Relaxed structures: SiO2

In SiO2, every Si atom was replaced by Ti, Ge or Sn. Each began in the structure of SiO2, and the atoms and the lattice relaxed within its symmetry.

SnO2 (P6222), unstable to distortion according to a learned potential, relaxed in PBE (GPAW):
{"group": "P6_222", "cell": {"a": 6.02, "c": 6.624}, "sites": [["O", "6j", 0.1979, 0.3957, 0.5], ["Sn", "3c", 0, 0.5, "2/3"]]}

SnO2 (P6222), unstable to distortion according to a learned potential, relaxed in PBE+D3(BJ) (VASP):
{"group": "P6_222", "cell": {"a": 5.975, "c": 6.656}, "sites": [["O", "6j", 0.1948, 0.3895, 0.5], ["Sn", "3c", 0, 0.5, "2/3"]]}
